Relaxed structures: Ni2TeCS2

Biaxial strain was applied to Ni2TeCS2 in the (001) plane. Positive strain is tensile. Indices refer to the conventional cell of the ordered crystal (P21). The atoms and the rest of the lattice relaxed, so that the only stress is the imposed one.

Ni2TeCS2 (P21), -1% biaxial strain in the (001) plane, relaxed in PBE (VASP):
{"group": "P2_1", "cell": {"a": 5.296, "b": 5.881, "c": 6.076, "beta": 94.26}, "sites": [["C", "2a", 0.1027, 0.1011, 0.8259], ["Ni", "2a", 0.044, 0.3991, 0.9334], ["Ni", "2a", 0.4574, 0.0287, 0.7736], ["S", "2a", 0.1209, 0.4247, 0.3005], ["S", "2a", 0.3756, 0.6422, 0.8675], ["Te", "2a", 0.3406, 0.9041, 0.3461]]}

Ni2TeCS2 (P21), -0.5% biaxial strain in the (001) plane, relaxed in PBE (VASP):
{"group": "P2_1", "cell": {"a": 5.323, "b": 5.911, "c": 6.045, "beta": 94.33}, "sites": [["C", "2a", 0.1014, 0.1008, 0.8261], ["Ni", "2a", 0.0444, 0.399, 0.9318], ["Ni", "2a", 0.4559, 0.0292, 0.773], ["S", "2a", 0.1213, 0.4252, 0.3], ["S", "2a", 0.3762, 0.6417, 0.8673], ["Te", "2a", 0.3412, 0.9041, 0.3463]]}

Ni2TeCS2 (P21), +0.5% biaxial strain in the (001) plane, relaxed in PBE (VASP):
{"group": "P2_1", "cell": {"a": 5.377, "b": 5.971, "c": 5.988, "beta": 94.49}, "sites": [["C", "2a", 0.0992, 0.1004, 0.8265], ["Ni", "2a", 0.0453, 0.3983, 0.9288], ["Ni", "2a", 0.4532, 0.0303, 0.7721], ["S", "2a", 0.1216, 0.4264, 0.2994], ["S", "2a", 0.3771, 0.6405, 0.867], ["Te", "2a", 0.3423, 0.9041, 0.3464]]}

Ni2TeCS2 (P21), +1% biaxial strain in the (001) plane, relaxed in PBE (VASP) (doubtful):
{"group": "P2_1", "cell": {"a": 5.403, "b": 6.0, "c": 5.965, "beta": 94.57}, "sites": [["C", "2a", 0.0983, 0.6004, 0.8266], ["Ni", "2a", 0.0454, 0.898, 0.9276], ["Ni", "2a", 0.452, 0.5308, 0.7719], ["S", "2a", 0.1213, 0.927, 0.2991], ["S", "2a", 0.3775, 0.1399, 0.8667], ["Te", "2a", 0.343, 0.4039, 0.3463]]}

Ni2TeCS2 (P21), +1% biaxial strain in the (001) plane, other dimensions held, relaxed in PBE (VASP):
{"group": "P2_1", "cell": {"a": 5.403, "b": 6.0, "c": 6.017, "beta": 94.46}, "sites": [["C", "2a", 0.0985, 0.1005, 0.8276], ["Ni", "2a", 0.0451, 0.3981, 0.9277], ["Ni", "2a", 0.4522, 0.0308, 0.773], ["S", "2a", 0.1213, 0.4271, 0.2964], ["S", "2a", 0.3783, 0.6398, 0.8673], ["Te", "2a", 0.3433, 0.9038, 0.3459]]}
